Relaxed structures: GeSiO4

A uniaxial stress strained GeSiO4 along [0001]. Positive strain is tensile. The atoms and the rest of the lattice relaxed, so that the only stress is the imposed one.

GeSiO4 (P321), unstable to distortion according to a learned potential, relaxed in revPBE+D3(BJ) (CP2K):
{"group": "P321", "cell": {"a": 5.046, "c": 8.957}, "sites": [["Ge", "2d", "1/3", "2/3", 0.4332], ["O", "2d", "1/3", "2/3", 0.2399], ["O", "3e", 0, 0.4045, 0], ["O", "3f", 0, 0.6579, 0.5], ["Si", "2d", "1/3", "2/3", 0.06]]}

GeSiO4 (P321), -1% uniaxial strain along [0001], relaxed in PBEsol (GPAW):
{"group": "P321", "cell": {"a": 5.124, "c": 8.887}, "sites": [["Ge", "2d", "1/3", "2/3", 0.4359], ["O", "2d", "1/3", "2/3", 0.2411], ["O", "3e", 0, 0.4161, 0], ["O", "3f", 0, 0.6513, 0.5], ["Si", "2d", "1/3", "2/3", 0.0595]]}

GeSiO4 (P321), +1% uniaxial strain along [0001], relaxed in PBEsol (GPAW):
{"group": "P321", "cell": {"a": 5.083, "c": 9.067}, "sites": [["Ge", "2d", "1/3", "2/3", 0.4327], ["O", "2d", "1/3", "2/3", 0.2403], ["O", "3e", 0, 0.4124, 0], ["O", "3f", 0, 0.6518, 0.5], ["Si", "2d", "1/3", "2/3", 0.0611]]}

GeSiO4 (P321), +2% uniaxial strain along [0001], relaxed in PBEsol (GPAW) (doubtful):
{"group": "P321", "cell": {"a": 5.063, "c": 9.156}, "sites": [["Ge", "2d", "1/3", "2/3", 0.4312], ["O", "2d", "1/3", "2/3", 0.24], ["O", "3e", 0, 0.4105, 0], ["O", "3f", 0, 0.6522, 0.5], ["Si", "2d", "1/3", "2/3", 0.0619]]}

GeSiO4 (P321), +2% uniaxial strain along [0001], relaxed in revPBE+D3(BJ) (CP2K):
{"group": "P321", "cell": {"a": 5.007, "c": 9.136}, "sites": [["Ge", "2d", "1/3", "2/3", 0.4302], ["O", "2d", "1/3", "2/3", 0.239], ["O", "3e", 0, 0.4008, 0], ["O", "3f", 0, 0.6586, 0.5], ["Si", "2d", "1/3", "2/3", 0.0614]]}

GeSiO4 (P321), +2% uniaxial strain along [0001], other dimensions held, relaxed in PBEsol (GPAW):
{"group": "P321", "cell": {"a": 5.104, "c": 9.156}, "sites": [["Ge", "2d", "1/3", "2/3", 0.4315], ["O", "2d", "1/3", "2/3", 0.2401], ["O", "3e", 0, 0.4189, 0], ["O", "3f", 0, 0.6474, 0.5], ["Si", "2d", "1/3", "2/3", 0.0618]]}
